Relaxed structures: K3Na3Bi2

Films of K3Na3Bi2 with (11-20) faces were cut to different thicknesses. Each has the bulk's composition, and bare surfaces. The in-plane lattice was held at the bulk's, and all atoms relaxed.

The (11-20) surface of K3Na3Bi2 (P3m1), 5.6 Å film, relaxed in HSE06:
16
Lattice="10.8691 0 0 0 9.8039 0 0 0 15.8136" pbc="T T F"
K 10.828 4.86 5.967
K 5.521 1.57 6.204
Na 7.324 7.517 6.412
K 3.864 4.973 6.567
Na 1.454 8.823 6.563
Bi 1.833 1.982 6.927
Na 9.41 1.693 6.988
Bi 7.466 4.53 7.045
Na 9.41 6.595 8.825
Bi 7.466 9.432 8.769
Bi 1.833 6.884 8.887
K 3.864 0.071 9.247
Na 1.454 3.921 9.251
Na 7.324 2.615 9.401
K 5.521 6.472 9.609
K 10.828 9.762 9.847

The (11-20) surface of K3Na3Bi2 (P3m1), 5.6 Å film, relaxed in PBEsol:
16
Lattice="10.7609 0 0 0 9.7434 0 0 0 15.8136" pbc="T T F"
K 10.724 4.839 6.002
K 5.459 1.551 6.228
Na 7.251 7.464 6.384
Na 1.432 8.776 6.529
K 3.83 4.946 6.572
Na 9.314 1.678 6.982
Bi 1.828 1.985 6.953
Bi 7.388 4.487 7.06
Na 9.314 6.549 8.831
Bi 7.388 9.359 8.754
Bi 1.828 6.856 8.861
K 3.83 0.074 9.242
Na 1.432 3.904 9.284
Na 7.251 2.593 9.429
K 5.459 6.423 9.586
K 10.724 9.71 9.812

The (11-20) surface of K3Na3Bi2 (P3m1), 5.6 Å film, relaxed in r2SCAN:
16
Lattice="10.8293 0 0 0 9.7911 0 0 0 15.8136" pbc="T T F"
K 10.791 4.851 5.951
K 5.49 1.571 6.197
Na 7.288 7.494 6.408
K 3.858 4.961 6.569
Na 1.442 8.825 6.559
Bi 1.833 1.986 6.944
Na 9.379 1.698 6.995
Bi 7.445 4.517 7.06
Na 9.379 6.593 8.819
Bi 7.445 9.412 8.754
Bi 1.833 6.881 8.87
K 3.858 0.065 9.245
Na 1.442 3.929 9.255
Na 7.288 2.598 9.406
K 5.49 6.467 9.617
K 10.791 9.746 9.862

The (11-20) surface of K3Na3Bi2 (P3m1), 8.4 Å film, relaxed in HSE06:
24
Lattice="10.8691 0 0 0 9.8039 0 0 0 18.6272" pbc="T T F"
K 10.52 4.422 5.039
K 5.488 1.611 6.034
Bi 1.691 1.88 6.481
Bi 7.398 4.732 6.577
K 3.687 4.905 6.564
Na 1.807 8.615 6.654
Na 8.049 7.74 7.044
Na 9.239 2.071 7.216
Bi 7.341 0.116 9.314
K 3.683 0.444 9.314
Na 6.857 3.275 9.314
Na 1.557 3.469 9.314
Na 9.52 5.467 9.314
Bi 1.899 6.709 9.314
K 5.595 6.687 9.314
K 0.023 9.726 9.314
Na 9.239 2.071 11.411
Na 8.049 7.74 11.583
Na 1.807 8.615 11.973
Bi 1.691 1.88 12.147
Bi 7.398 4.732 12.051
K 3.687 4.905 12.064
K 5.488 1.611 12.593
K 10.52 4.422 13.588

The (11-20) surface of K3Na3Bi2 (P3m1), 8.4 Å film, relaxed in PBEsol:
24
Lattice="10.7609 0 0 0 9.7434 0 0 0 18.6272" pbc="T T F"
K 10.491 4.538 5.258
K 5.427 1.551 6.058
Bi 1.686 1.863 6.547
Bi 7.318 4.697 6.642
K 3.682 4.894 6.569
Na 1.759 8.52 6.618
Na 7.994 7.724 7.017
Na 9.131 2.024 7.211
Bi 7.253 0.1 9.314
K 3.639 0.379 9.314
Na 6.697 3.203 9.314
Na 1.548 3.474 9.314
Na 9.402 5.438 9.314
Bi 1.86 6.657 9.314
K 5.538 6.666 9.314
K 0.009 9.637 9.314
Na 9.131 2.024 11.416
Na 7.994 7.724 11.61
Bi 7.318 4.697 11.985
Na 1.759 8.52 12.009
Bi 1.686 1.863 12.08
K 3.682 4.894 12.059
K 5.427 1.551 12.569
K 10.491 4.538 13.369

The (11-20) surface of K3Na3Bi2 (P3m1), 8.4 Å film, relaxed in r2SCAN:
24
Lattice="10.8293 0 0 0 9.7911 0 0 0 18.6272" pbc="T T F"
K 10.494 4.441 5.055
K 5.455 1.605 6.024
Bi 1.688 1.877 6.502
Bi 7.372 4.722 6.6
K 3.687 4.908 6.555
Na 1.777 8.598 6.647
Na 8.002 7.738 7.023
Na 9.206 2.052 7.198
Bi 7.319 0.106 9.314
K 3.676 0.413 9.314
Na 6.826 3.247 9.314
Na 1.565 3.478 9.314
Na 9.49 5.484 9.314
Bi 1.899 6.702 9.314
K 5.578 6.666 9.314
K 0.033 9.723 9.314
Na 9.206 2.052 11.429
Na 8.002 7.738 11.605
Bi 7.372 4.722 12.027
Na 1.777 8.598 11.98
Bi 1.688 1.877 12.125
K 3.687 4.908 12.072
K 5.455 1.605 12.603
K 10.494 4.441 13.572

The (11-20) surface of K3Na3Bi2 (P3m1), 11.3 Å film, relaxed in HSE06:
32
Lattice="10.8691 0 0 0 9.8039 0 0 0 21.4407" pbc="T T F"
K 10.804 4.79 5.839
K 5.474 1.63 6.275
K 3.805 4.928 6.431
Na 7.402 7.71 6.49
Bi 1.766 1.845 6.553
Na 1.531 8.631 6.585
Bi 7.436 4.641 6.749
Na 9.303 1.793 6.862
Na 9.331 6.472 8.815
Bi 7.353 9.662 8.967
Bi 1.774 6.653 9.069
K 3.641 0.061 9.233
Na 1.719 3.418 9.24
K 5.616 6.399 9.417
K 10.837 0.106 9.545
Na 7.609 3.156 9.527
K 10.837 5.008 11.896
Na 7.609 8.058 11.914
K 5.616 1.497 12.023
K 3.641 4.963 12.207
Na 1.719 8.32 12.201
Bi 1.774 1.751 12.372
Bi 7.353 4.76 12.474
Na 9.331 1.57 12.626
Na 9.303 6.694 14.578
Bi 7.436 9.543 14.691
Na 1.531 3.729 14.856
Bi 1.766 6.747 14.887
K 3.805 0.026 15.01
Na 7.402 2.808 14.951
K 5.474 6.532 15.166
K 10.804 9.692 15.602

The (11-20) surface of K3Na3Bi2 (P3m1), 11.3 Å film, relaxed in PBEsol:
32
Lattice="10.7609 0 0 0 9.7434 0 0 0 21.4407" pbc="T T F"
K 10.695 4.762 5.901
K 5.412 1.626 6.326
K 3.763 4.91 6.488
Na 7.311 7.67 6.491
Bi 1.754 1.839 6.593
Na 1.502 8.565 6.597
Bi 7.352 4.607 6.787
Na 9.205 1.754 6.87
Na 9.235 6.457 8.835
Bi 7.279 9.602 8.978
Bi 1.765 6.613 9.094
K 3.61 0.049 9.241
Na 1.703 3.389 9.277
K 5.564 6.358 9.443
Na 7.572 3.138 9.548
K 10.73 0.113 9.553
K 10.73 4.984 11.888
Na 7.572 8.01 11.893
K 5.564 1.487 11.998
K 3.61 4.921 12.199
Na 1.703 8.261 12.164
Bi 1.765 1.741 12.347
Bi 7.279 4.73 12.463
Na 9.235 1.585 12.606
Na 9.205 6.626 14.571
Bi 7.352 9.479 14.654
Na 1.502 3.693 14.844
Bi 1.754 6.71 14.847
K 3.763 0.038 14.953
Na 7.311 2.799 14.95
K 5.412 6.498 15.115
K 10.695 9.633 15.54

The (11-20) surface of K3Na3Bi2 (P3m1), 11.3 Å film, relaxed in r2SCAN:
32
Lattice="10.8293 0 0 0 9.7911 0 0 0 21.4407" pbc="T T F"
K 10.767 4.785 5.837
K 5.446 1.632 6.272
K 3.791 4.919 6.434
Na 7.363 7.698 6.497
Bi 1.76 1.843 6.574
Na 1.536 8.619 6.59
Bi 7.408 4.634 6.769
Na 9.265 1.789 6.863
Na 9.297 6.474 8.83
Bi 7.329 9.644 8.979
Bi 1.775 6.645 9.082
K 3.635 0.064 9.245
Na 1.715 3.417 9.255
K 5.583 6.386 9.427
K 10.811 0.108 9.54
Na 7.572 3.143 9.533
K 10.811 5.004 11.901
Na 7.572 8.039 11.908
K 5.583 1.49 12.014
K 3.635 4.959 12.196
Na 1.715 8.313 12.186
Bi 1.775 1.75 12.359
Bi 7.329 4.749 12.462
Na 9.297 1.578 12.61
Na 9.265 6.685 14.578
Bi 7.408 9.53 14.672
Na 7.363 2.803 14.944
Na 1.536 3.724 14.851
Bi 1.76 6.739 14.867
K 3.791 0.023 15.006
K 5.446 6.528 15.169
K 10.767 9.68 15.604

The (11-20) surface of K3Na3Bi2 (P3m1), 14.1 Å film, relaxed in HSE06:
40
Lattice="10.8691 0 0 0 9.8039 0 0 0 24.2543" pbc="T T F"
K 10.481 4.246 4.823
K 5.497 1.656 6.136
Bi 1.679 1.835 6.423
Bi 7.445 4.75 6.515
K 3.686 4.938 6.516
Na 1.501 8.576 6.639
Na 7.751 7.848 6.767
Na 9.313 1.958 7.176
Na 9.67 5.759 8.655
Bi 7.279 0.098 9.162
K 3.588 0.244 9.159
Na 1.588 3.372 9.205
Bi 1.92 6.65 9.219
Na 7.198 3.303 9.341
K 5.721 6.625 9.378
K 10.77 9.655 9.599
K 5.585 1.496 12.127
Bi 1.708 1.762 12.127
Na 9.195 2.09 12.127
K 3.667 4.826 12.127
Bi 7.384 4.856 12.127
K 0.04 5.256 12.127
Na 7.753 8.119 12.127
Na 2.126 8.306 12.127
K 10.77 9.655 14.655
Na 7.198 3.303 14.913
K 5.721 6.625 14.877
Na 1.588 3.372 15.049
Bi 1.92 6.65 15.035
Bi 7.279 0.098 15.092
K 3.588 0.244 15.095
Na 9.67 5.759 15.599
Na 9.313 1.958 17.078
Na 7.751 7.848 17.487
Na 1.501 8.576 17.616
Bi 7.445 4.75 17.739
K 3.686 4.938 17.739
Bi 1.679 1.835 17.831
K 5.497 1.656 18.118
K 10.481 4.246 19.431

The (11-20) surface of K3Na3Bi2 (P3m1), 14.1 Å film, relaxed in PBEsol:
40
Lattice="10.7609 0 0 0 9.7434 0 0 0 24.2543" pbc="T T F"
K 10.383 4.239 4.9
K 5.441 1.638 6.172
Bi 1.673 1.832 6.47
Bi 7.357 4.709 6.557
K 3.653 4.914 6.563
Na 1.456 8.511 6.659
Na 7.688 7.807 6.775
Na 9.225 1.931 7.219
Na 9.558 5.729 8.704
Bi 7.202 0.093 9.189
K 3.551 0.245 9.166
Na 1.561 3.356 9.239
Bi 1.916 6.611 9.246
Na 7.099 3.278 9.367
K 5.663 6.593 9.396
K 10.662 9.574 9.644
K 5.52 1.47 12.127
Bi 1.706 1.748 12.127
Na 9.108 2.08 12.127
K 3.645 4.787 12.127
Bi 7.315 4.839 12.127
K 0.047 5.248 12.127
Na 7.683 8.082 12.127
Na 2.171 8.253 12.127
K 10.662 9.574 14.611
Na 7.099 3.278 14.888
K 5.663 6.593 14.858
Na 1.561 3.356 15.015
Bi 1.916 6.611 15.008
Bi 7.202 0.093 15.065
K 3.551 0.245 15.089
Na 9.558 5.729 15.551
Na 9.225 1.931 17.036
Na 7.688 7.807 17.479
Na 1.456 8.511 17.595
Bi 7.357 4.709 17.697
K 3.653 4.914 17.691
Bi 1.673 1.832 17.784
K 5.441 1.638 18.083
K 10.383 4.239 19.354

The (11-20) surface of K3Na3Bi2 (P3m1), 14.1 Å film, relaxed in r2SCAN:
40
Lattice="10.8293 0 0 0 9.7911 0 0 0 24.2543" pbc="T T F"
K 10.439 4.248 4.828
K 5.458 1.654 6.129
Bi 1.67 1.829 6.449
Bi 7.412 4.74 6.545
K 3.68 4.937 6.507
Na 1.494 8.556 6.636
Na 7.713 7.838 6.762
Na 9.268 1.951 7.169
Na 9.616 5.777 8.702
Bi 7.262 0.092 9.174
K 3.585 0.232 9.167
Na 1.603 3.38 9.213
Bi 1.918 6.642 9.227
Na 7.162 3.288 9.354
K 5.692 6.613 9.383
K 10.754 9.664 9.582
K 5.55 1.491 12.127
Bi 1.717 1.762 12.127
Na 9.153 2.06 12.127
K 3.662 4.834 12.127
Bi 7.372 4.851 12.127
K 0.065 5.222 12.127
Na 7.729 8.11 12.127
Na 2.106 8.293 12.127
K 10.754 9.664 14.672
Na 7.162 3.288 14.901
K 5.692 6.613 14.872
Na 1.603 3.38 15.042
Bi 1.918 6.642 15.027
Bi 7.262 0.092 15.08
K 3.585 0.232 15.087
Na 9.616 5.777 15.552
Na 9.268 1.951 17.085
Na 7.713 7.838 17.492
Na 1.494 8.556 17.618
Bi 7.412 4.74 17.709
K 3.68 4.937 17.747
Bi 1.67 1.829 17.806
K 5.458 1.654 18.125
K 10.439 4.248 19.427
